Relaxed structures: InSe

Sheets with different numbers of (0001) layers were taken from layered InSe, stacked as in the bulk. Each sheet stands free in vacuum, and its atoms and in-plane lattice relaxed.

InSe (R3m), relaxed in PBE+D3(BJ) (Quantum ESPRESSO):
{"group": "R3m", "cell": {"a": 4.033, "c": 24.867}, "sites": [["In", "3a", 0, 0, 0.8878], ["In", "3a", 0, 0, 0], ["Se", "3a", 0, 0, 0.1695], ["Se", "3a", 0, 0, 0.385]]}
